Tetragonal LiNi6O6F from first principles

The starting structure is Materials Project mp-758667.

VASP relaxed the atoms and the lattice in PBE+U, with PBE PAW potentials (Li_sv, O, F, Ni_pv), a 520 eV cutoff, Gaussian smearing of 0.05 eV, U = 6.2 eV on Ni d and 7×4×7 k-points along the computed cell's own vectors. The spins are collinear and spin–orbit coupling is left out, so no moment has an orbital part. An atom's moment is the part within a sphere round it, so the atoms' moments needn't add up to the cell's. In a test, such moments on V to Ni lay typically 0.2 to 0.4 μB from measured ordered moments. In a test, a search of spin orders like the one below ended with antiparallel spins for three in four known antiferromagnets, and with parallel ones for seven in eight ferromagnets.

Computing times, on virtual CPUs of a shared Intel Xeon server
Method | k-points | Work | Runs | Total CPU time
PBE+U (VASP) | 7×4×7 | 1 cell of 28 atoms, relaxed | 8 | 43 h
A total includes any relaxation, mostly from another method's geometry, and further runs for band edges, spin states, other properties or references, whose cells and meshes can differ.

The PBE+U formation energy is against the pure elements, each relaxed by the same method but with no U on Ni. It includes the fitted corrections of Wang et al. (2021) that the Materials Project uses: −0.687 eV for each O, −0.462 eV for each F and −2.541 eV for each Ni. In a test on known compounds, such values lay typically 0.05 eV per atom from measured enthalpies, and over 0.18 in one case of ten. It doesn't show whether the crystal is stable against other compounds.

Property | Method and value
Net spin moment of the 28-atom cell | PBE+U gives 0.00 μB
Formation energy | PBE+U gives −1.495 eV/atom
Volume | PBE+U gives 9.26 Å³ per atom

In PBE+U the state given has antiparallel spins that cancel, and a gap at the computed k-points. Its spins started with sizes of 3 μB on Ni. The cell was doubled to hold this order. The crystal was first relaxed from a start with parallel spins, and two other patterns of signs were then tried at that geometry. The lower lay 71 meV per atom of Ni below the first state, so it was relaxed in its turn and is the one given. The first had parallel spins, with a net moment of 24.00 μB for this cell. An order that wasn't tried may lie lower. The relaxation kept the symmetry of the atoms and their starting spins. Any distortions of under 0.02 Å were then averaged out.

The crystal is tetragonal (I4/mmm). Its 28-atom cell in POSCAR format:
LiNi6O6F
1.0
0 -2.9637 0
-5.9274 0 0
1.4818 -1.4818 -14.7672
Li O F Ni
2 12 2 12
Direct
0 0 0
0 0.5 0
0.0708 0.4646 0.8584
0.6429 0.1786 0.7142
0.2142 0.3929 0.5716
0.7858 0.1071 0.4284
0.3571 0.3214 0.2858
0.9292 0.0354 0.1416
0.0708 0.9646 0.8584
0.6429 0.6786 0.7142
0.2142 0.8929 0.5716
0.7858 0.6071 0.4284
0.3571 0.8214 0.2858
0.9292 0.5354 0.1416
0.5 0.25 0
0.5 0.75 0
0.5722 0.2139 0.8555
0.1425 0.4287 0.715
0.7143 0.1429 0.5714
0.2857 0.3571 0.4286
0.8575 0.0713 0.285
0.4278 0.2861 0.1445
0.5722 0.7139 0.8555
0.1425 0.9287 0.715
0.7143 0.6429 0.5714
0.2857 0.8571 0.4286
0.8575 0.5713 0.285
0.4278 0.7861 0.1445

Spin moments in μB, in the same order of atoms:
PBE+U: 0.00 0.00 −0.03 0.00 0.00 0.00 0.00 0.03 0.03 0.00 0.00 0.00 0.00 −0.03 0.00 0.00 1.75 −1.75 −1.74 1.74 1.75 −1.75 −1.75 1.75 1.74 −1.74 −1.75 1.75